Relaxed structures: BaZn2GeSi

One point defect at a time was put into BaZn2GeSi: Zn-on-Si antisite; Si-on-Zn antisite; Ge vacancy. The perfect cell has 25 atoms. Its lattice was held, and the atoms relaxed.

BaZn2GeSi (I4mm), relaxed in r2SCAN+SOC:
{"group": "I4mm", "cell": {"a": 4.52, "c": 10.268}, "sites": [["Ba", "2a", 0, 0, 0.0012], ["Ge", "2a", 0, 0, 0.6193], ["Si", "2a", 0, 0, 0.375], ["Zn", "4b", 0, 0.5, 0.2523]]}

A neutral Zn-on-Si antisite in BaZn2GeSi (I4mm), 25-atom cell, relaxed in r2SCAN:
{"group": "I4", "cell": {"a": 10.108, "c": 10.268}, "sites": [["Ba", "2a", 0, 0, 0.7942], ["Ba", "8c", 0.1005, 0.2998, 0.3016], ["Ge", "2a", 0, 0, 0.1811], ["Ge", "8c", 0.1012, 0.3011, 0.6799], ["Si", "8c", 0.101, 0.3011, 0.9239], ["Zn", "2a", 0, 0, 0.4276], ["Zn", "4b", 0, 0.5, 0.0475], ["Zn", "8c", 0.0984, 0.8048, 0.0455], ["Zn", "8c", 0.1007, 0.7987, 0.5496]]}

A neutral Zn-on-Si antisite in BaZn2GeSi (I4mm), 25-atom cell, relaxed in PBEsol:
{"group": "I4", "cell": {"a": 9.991, "c": 10.16}, "sites": [["Ba", "2a", 0, 0, 0.7942], ["Ba", "8c", 0.1006, 0.3002, 0.3015], ["Ge", "2a", 0, 0, 0.1822], ["Ge", "8c", 0.1014, 0.301, 0.6795], ["Si", "8c", 0.1012, 0.3011, 0.9243], ["Zn", "2a", 0, 0, 0.428], ["Zn", "4b", 0, 0.5, 0.0474], ["Zn", "8c", 0.0983, 0.8043, 0.0457], ["Zn", "8c", 0.1004, 0.7988, 0.5493]]}

A neutral Zn-on-Si antisite in BaZn2GeSi (I4mm), 25-atom cell, relaxed in r2SCAN+SOC:
{"group": "I4", "cell": {"a": 10.107, "c": 10.268}, "sites": [["Ba", "2a", 0, 0, 0.7942], ["Ba", "8c", 0.1005, 0.2998, 0.3016], ["Ge", "2a", 0, 0, 0.1812], ["Ge", "8c", 0.1012, 0.3011, 0.6799], ["Si", "8c", 0.101, 0.3011, 0.924], ["Zn", "2a", 0, 0, 0.4275], ["Zn", "4b", 0, 0.5, 0.0475], ["Zn", "8c", 0.0984, 0.8048, 0.0455], ["Zn", "8c", 0.1006, 0.7988, 0.5495]]}

A neutral Si-on-Zn antisite in BaZn2GeSi (I4mm), 25-atom cell, relaxed in r2SCAN:
25
Lattice="-6.7806 -2.2602 5.1339 2.2602 -6.7806 -5.1339 6.7806 2.2602 5.1339" pbc="T T T"
Zn 0.049 -6.752 -2.589
Zn 2.271 -4.578 -2.62
Ba 0 -4.52 -0.007
Ba 4.513 -4.495 0.014
Si -2.261 -6.817 1.263
Si 6.781 -2.26 1.284
Si 2.261 -2.224 1.263
Si 2.273 -6.775 1.353
Si -2.273 -2.266 1.353
Zn -2.23 -4.566 2.536
Zn 2.23 -4.475 2.536
Zn 4.509 -2.202 2.514
Zn 2.26 0 2.549
Zn -0.046 -6.798 2.556
Zn 0.046 -2.242 2.556
Ge -4.527 -4.524 3.845
Ge 4.527 -4.517 3.845
Ge 0 -4.52 3.902
Ge 0.033 0.004 3.941
Ge 4.487 -0.004 3.941
Ba 2.267 -2.286 5.148
Ba -2.236 -2.245 5.097
Zn -0.049 -2.289 7.679
Si 2.26 0 7.684
Ba -0.024 -0.015 10.231

A neutral Si-on-Zn antisite in BaZn2GeSi (I4mm), 25-atom cell, relaxed in PBEsol:
25
Lattice="-6.702 -2.234 5.0802 2.234 -6.702 -5.0802 6.702 2.234 5.0802" pbc="T T T"
Zn 0.051 -6.677 -2.564
Zn 2.243 -4.53 -2.593
Ba 0 -4.468 -0.003
Ba 4.463 -4.45 0.022
Si -2.239 -6.735 1.25
Si 2.234 -6.698 1.343
Si -2.234 -2.238 1.343
Si 2.239 -2.201 1.25
Si 6.702 -2.234 1.27
Zn -0.05 -6.72 2.528
Zn -2.209 -4.516 2.51
Zn 2.209 -4.42 2.51
Zn 0.05 -2.216 2.528
Zn 4.459 -2.172 2.487
Zn 2.234 0 2.52
Ge -4.475 -4.487 3.803
Ge 4.475 -4.449 3.803
Ge 0 -4.468 3.859
Ge 0.03 -0.001 3.899
Ge 4.438 0.001 3.899
Ba -2.22 -2.221 5.039
Ba 2.239 -2.252 5.102
Zn -0.051 -2.26 7.596
Si 2.234 0 7.602
Ba -0.014 -0.013 10.119

A neutral Si-on-Zn antisite in BaZn2GeSi (I4mm), 25-atom cell, relaxed in r2SCAN+SOC:
25
Lattice="-6.7802 -2.2601 5.1338 2.2601 -6.7802 -5.1338 6.7802 2.2601 5.1338" pbc="T T T"
Zn 0.048 -6.752 -2.589
Zn 2.271 -4.577 -2.62
Ba 0 -4.52 -0.007
Ba 4.513 -4.495 0.014
Si -2.261 -6.816 1.264
Si 6.78 -2.26 1.284
Si 2.261 -2.224 1.264
Si 2.273 -6.775 1.353
Si -2.273 -2.265 1.353
Zn -2.23 -4.565 2.536
Zn 2.23 -4.475 2.536
Zn 4.509 -2.203 2.513
Zn 2.26 0 2.548
Zn -0.045 -6.798 2.557
Zn 0.045 -2.242 2.557
Ge -4.526 -4.524 3.846
Ge 4.526 -4.517 3.846
Ge 0 -4.52 3.902
Ge 0.033 0.005 3.94
Ge 4.488 -0.005 3.94
Ba 2.267 -2.285 5.148
Ba -2.237 -2.245 5.097
Zn -0.048 -2.289 7.679
Si 2.26 0 7.684
Ba -0.023 -0.015 10.231

A neutral Ge vacancy in BaZn2GeSi (I4mm), 25-atom cell, relaxed in r2SCAN:
{"group": "I4", "cell": {"a": 10.108, "c": 10.268}, "sites": [["Ba", "2a", 0, 0, 0.6071], ["Ba", "8c", 0.0968, 0.2943, 0.0927], ["Ge", "8c", 0.1023, 0.301, 0.4846], ["Si", "2a", 0, 0, 0.2241], ["Si", "8c", 0.0998, 0.3007, 0.7295], ["Zn", "4b", 0, 0.5, 0.3489], ["Zn", "8c", 0.0969, 0.8082, 0.3521], ["Zn", "8c", 0.106, 0.7892, 0.8387]]}

A neutral Ge vacancy in BaZn2GeSi (I4mm), 25-atom cell, relaxed in PBEsol:
{"group": "I4", "cell": {"a": 9.991, "c": 10.16}, "sites": [["Ba", "2a", 0, 0, 0.6001], ["Ba", "8c", 0.0988, 0.2974, 0.0964], ["Ge", "8c", 0.1065, 0.3023, 0.4821], ["Si", "2a", 0, 0, 0.221], ["Si", "8c", 0.0999, 0.3007, 0.7285], ["Zn", "4b", 0, 0.5, 0.3488], ["Zn", "8c", 0.0969, 0.8053, 0.3498], ["Zn", "8c", 0.099, 0.8026, 0.8435]]}

A neutral Ge vacancy in BaZn2GeSi (I4mm), 25-atom cell, relaxed in r2SCAN+SOC:
{"group": "I4", "cell": {"a": 10.107, "c": 10.268}, "sites": [["Ba", "2a", 0, 0, 0.6072], ["Ba", "8c", 0.0968, 0.2942, 0.0927], ["Ge", "8c", 0.1022, 0.301, 0.4846], ["Si", "2a", 0, 0, 0.2242], ["Si", "8c", 0.0998, 0.3007, 0.7295], ["Zn", "4b", 0, 0.5, 0.3489], ["Zn", "8c", 0.0969, 0.8083, 0.3522], ["Zn", "8c", 0.1061, 0.7891, 0.8386]]}
